Relaxed structures: In5AlP5Sb

A uniaxial stress strained In5AlP5Sb along [100]. Positive strain is tensile. Indices refer to the conventional cell of the ordered crystal (Pmm2). The atoms and the rest of the lattice relaxed, so that the only stress is the imposed one.

In5AlP5Sb (Pmm2), -2% uniaxial strain along [100], relaxed in r2SCAN (VASP):
{"group": "Pmm2", "cell": {"a": 4.114, "b": 4.199, "c": 17.982}, "sites": [["Al", "1d", 0.5, 0.5, 0.1761], ["In", "1a", 0, 0, 0.0241], ["In", "1a", 0, 0, 0.3283], ["In", "1a", 0, 0, 0.6581], ["In", "1d", 0.5, 0.5, 0.4932], ["In", "1d", 0.5, 0.5, 0.8234], ["P", "1b", 0, 0.5, 0.1064], ["P", "1b", 0, 0.5, 0.4096], ["P", "1b", 0, 0.5, 0.7397], ["P", "1c", 0.5, 0, 0.2439], ["P", "1c", 0.5, 0, 0.5745], ["Sb", "1c", 0.5, 0, 0.9226]]}

In5AlP5Sb (Pmm2), -2% uniaxial strain along [100], relaxed in PBEsol (VASP):
{"group": "Pmm2", "cell": {"a": 4.102, "b": 4.187, "c": 17.883}, "sites": [["Al", "1d", 0.5, 0.5, 0.1762], ["In", "1a", 0, 0, 0.0241], ["In", "1a", 0, 0, 0.3285], ["In", "1a", 0, 0, 0.6581], ["In", "1d", 0.5, 0.5, 0.4933], ["In", "1d", 0.5, 0.5, 0.8233], ["P", "1b", 0, 0.5, 0.1061], ["P", "1b", 0, 0.5, 0.4097], ["P", "1b", 0, 0.5, 0.7396], ["P", "1c", 0.5, 0, 0.2441], ["P", "1c", 0.5, 0, 0.5745], ["Sb", "1c", 0.5, 0, 0.9225]]}

In5AlP5Sb (Pmm2), -1% uniaxial strain along [100], relaxed in r2SCAN (VASP):
{"group": "Pmm2", "cell": {"a": 4.156, "b": 4.199, "c": 17.889}, "sites": [["Al", "1d", 0.5, 0.5, 0.176], ["In", "1a", 0, 0, 0.0239], ["In", "1a", 0, 0, 0.328], ["In", "1a", 0, 0, 0.6577], ["In", "1d", 0.5, 0.5, 0.4928], ["In", "1d", 0.5, 0.5, 0.8231], ["P", "1b", 0, 0.5, 0.1069], ["P", "1b", 0, 0.5, 0.4098], ["P", "1b", 0, 0.5, 0.7399], ["P", "1c", 0.5, 0, 0.2441], ["P", "1c", 0.5, 0, 0.5747], ["Sb", "1c", 0.5, 0, 0.923]]}

In5AlP5Sb (Pmm2), -1% uniaxial strain along [100], relaxed in PBEsol (VASP):
{"group": "Pmm2", "cell": {"a": 4.143, "b": 4.186, "c": 17.786}, "sites": [["Al", "1d", 0.5, 0.5, 0.1761], ["In", "1a", 0, 0, 0.0239], ["In", "1a", 0, 0, 0.3281], ["In", "1a", 0, 0, 0.6577], ["In", "1d", 0.5, 0.5, 0.4929], ["In", "1d", 0.5, 0.5, 0.823], ["P", "1b", 0, 0.5, 0.1066], ["P", "1b", 0, 0.5, 0.4099], ["P", "1b", 0, 0.5, 0.7398], ["P", "1c", 0.5, 0, 0.2443], ["P", "1c", 0.5, 0, 0.5747], ["Sb", "1c", 0.5, 0, 0.9229]]}

In5AlP5Sb (Pmm2), +1% uniaxial strain along [100], relaxed in r2SCAN (VASP):
{"group": "Pmm2", "cell": {"a": 4.198, "b": 4.24, "c": 17.697}, "sites": [["Al", "1d", 0.5, 0.5, 0.8242], ["In", "1a", 0, 0, 0.343], ["In", "1a", 0, 0, 0.6727], ["In", "1a", 0, 0, 0.9763], ["In", "1d", 0.5, 0.5, 0.1776], ["In", "1d", 0.5, 0.5, 0.5079], ["P", "1b", 0, 0.5, 0.4249], ["P", "1b", 0, 0.5, 0.7555], ["P", "1c", 0.5, 0, 0.2598], ["P", "1c", 0.5, 0, 0.5897], ["P", "1c", 0.5, 0, 0.8921], ["Sb", "1b", 0, 0.5, 0.0764]]}

In5AlP5Sb (Pmm2), +1% uniaxial strain along [100], relaxed in PBEsol (VASP):
{"group": "Pmm2", "cell": {"a": 4.185, "b": 4.227, "c": 17.587}, "sites": [["Al", "1d", 0.5, 0.5, 0.8242], ["In", "1a", 0, 0, 0.343], ["In", "1a", 0, 0, 0.6727], ["In", "1a", 0, 0, 0.9762], ["In", "1d", 0.5, 0.5, 0.1778], ["In", "1d", 0.5, 0.5, 0.5079], ["P", "1b", 0, 0.5, 0.4249], ["P", "1b", 0, 0.5, 0.7552], ["P", "1c", 0.5, 0, 0.2598], ["P", "1c", 0.5, 0, 0.5897], ["P", "1c", 0.5, 0, 0.8923], ["Sb", "1b", 0, 0.5, 0.0764]]}

In5AlP5Sb (Pmm2), +2% uniaxial strain along [100], relaxed in r2SCAN (VASP):
{"group": "Pmm2", "cell": {"a": 4.198, "b": 4.282, "c": 17.599}, "sites": [["Al", "1d", 0.5, 0.5, 0.8243], ["In", "1a", 0, 0, 0.3434], ["In", "1a", 0, 0, 0.673], ["In", "1a", 0, 0, 0.9764], ["In", "1d", 0.5, 0.5, 0.178], ["In", "1d", 0.5, 0.5, 0.5082], ["P", "1b", 0, 0.5, 0.4247], ["P", "1b", 0, 0.5, 0.7552], ["P", "1c", 0.5, 0, 0.2597], ["P", "1c", 0.5, 0, 0.5895], ["P", "1c", 0.5, 0, 0.8916], ["Sb", "1b", 0, 0.5, 0.076]]}

In5AlP5Sb (Pmm2), +2% uniaxial strain along [100], relaxed in PBEsol (VASP):
{"group": "Pmm2", "cell": {"a": 4.185, "b": 4.269, "c": 17.484}, "sites": [["Al", "1d", 0.5, 0.5, 0.8243], ["In", "1a", 0, 0, 0.3434], ["In", "1a", 0, 0, 0.6731], ["In", "1a", 0, 0, 0.9763], ["In", "1d", 0.5, 0.5, 0.1781], ["In", "1d", 0.5, 0.5, 0.5082], ["P", "1b", 0, 0.5, 0.4247], ["P", "1b", 0, 0.5, 0.755], ["P", "1c", 0.5, 0, 0.2596], ["P", "1c", 0.5, 0, 0.5895], ["P", "1c", 0.5, 0, 0.8917], ["Sb", "1b", 0, 0.5, 0.076]]}

In5AlP5Sb (Pmm2), +2% uniaxial strain along [100], other dimensions held, relaxed in r2SCAN (VASP):
{"group": "Pmm2", "cell": {"a": 4.198, "b": 4.282, "c": 17.795}, "sites": [["Al", "1d", 0.5, 0.5, 0.8243], ["In", "1a", 0, 0, 0.3433], ["In", "1a", 0, 0, 0.6729], ["In", "1a", 0, 0, 0.9767], ["In", "1d", 0.5, 0.5, 0.1778], ["In", "1d", 0.5, 0.5, 0.5081], ["P", "1b", 0, 0.5, 0.4246], ["P", "1b", 0, 0.5, 0.7551], ["P", "1c", 0.5, 0, 0.2596], ["P", "1c", 0.5, 0, 0.5894], ["P", "1c", 0.5, 0, 0.892], ["Sb", "1b", 0, 0.5, 0.0762]]}

In5AlP5Sb (Pmm2), +2% uniaxial strain along [100], other dimensions held, relaxed in PBEsol (VASP):
{"group": "Pmm2", "cell": {"a": 4.185, "b": 4.269, "c": 17.688}, "sites": [["Al", "1d", 0.5, 0.5, 0.8244], ["In", "1a", 0, 0, 0.3433], ["In", "1a", 0, 0, 0.6728], ["In", "1a", 0, 0, 0.9767], ["In", "1d", 0.5, 0.5, 0.178], ["In", "1d", 0.5, 0.5, 0.508], ["P", "1b", 0, 0.5, 0.4246], ["P", "1b", 0, 0.5, 0.7549], ["P", "1c", 0.5, 0, 0.2596], ["P", "1c", 0.5, 0, 0.5894], ["P", "1c", 0.5, 0, 0.8922], ["Sb", "1b", 0, 0.5, 0.0762]]}
